Relaxed structures: MnSe

One point defect at a time was put into MnSe: Se vacancy; O interstitial. The perfect cell has 36 atoms. Its lattice was held, and the atoms relaxed.

MnSe (P-3m1), spin-polarized, relaxed in PBEsol (VASP):
{"group": "P-3m1", "cell": {"a": 3.681, "c": 6.046}, "sites": [["Mn", "1a", 0, 0, 0], ["Mn", "1b", 0, 0, 0.5], ["Se", "2d", "1/3", "2/3", 0.7497]]}

A neutral Se vacancy in MnSe (P-3m1), 36-atom cell, spin-polarized, relaxed in PBEsol (VASP):
35
Lattice="0 6.3758 6.0463 -5.5216 3.1879 -6.0463 -5.5216 -3.1879 6.0463" pbc="T T T"
Mn -5.633 3.096 -2.962
Se -5.434 5.305 -1.669
Se -3.681 2.135 -1.558
Se -7.412 2.13 -1.463
Mn -5.538 3.287 -0.036
Mn -7.332 6.412 -0.007
Mn -10.65 0.351 0.405
Mn -7.755 0.351 0.405
Se -5.552 1.081 1.47
Se -1.81 1.081 1.47
Se -7.416 4.224 1.507
Se -3.681 4.265 1.464
Se -5.517 7.46 1.535
Mn -9.203 2.104 2.273
Mn -3.681 0.021 2.993
Mn -5.535 3.226 2.998
Mn -1.827 3.226 2.998
Mn -3.681 6.311 3.02
Mn -7.25 -0.092 3.085
Mn -7.424 6.332 3.096
Se -7.45 2.117 4.377
Se -3.681 2.154 4.495
Se -5.552 5.308 4.548
Se -1.81 5.308 4.548
Se -5.472 -1.058 4.584
Se -9.203 5.451 4.725
Mn -7.346 0.099 6.01
Mn -3.681 0.123 5.963
Mn -9.203 3.225 5.991
Mn -5.552 3.224 6.039
Mn -3.681 6.362 5.99
Se -5.467 1.036 7.554
Se -3.681 4.25 7.564
Se -7.366 4.272 7.581
Mn -5.459 3.144 9.142

A neutral O interstitial in MnSe (P-3m1), 36-atom cell, spin-polarized, relaxed in PBEsol (VASP):
{"group": "R3m", "cell": {"a": 11.043, "c": 18.139}, "sites": [["Mn", "9b", 0.0915, 0.5458, 0.3867], ["Mn", "9b", 0.1083, 0.5541, 0.7236], ["Mn", "9b", 0.1095, 0.219, 0.8882], ["Mn", "9b", 0.1103, 0.2207, 0.2209], ["Mn", "9b", 0.1108, 0.2217, 0.5563], ["Mn", "9b", 0.111, 0.222, 0.3873], ["O", "3a", 0, 0, 0.8662], ["Se", "3a", 0, 0, 0.1384], ["Se", "3a", 0, 0, 0.4711], ["Se", "3a", 0, 0, 0.7624], ["Se", "9b", 0.2191, 0.4383, 0.3018], ["Se", "9b", 0.2217, 0.4435, 0.9713], ["Se", "9b", 0.222, 0.444, 0.6406], ["Se", "18c", 0.0019, 0.3344, 0.4729]]}
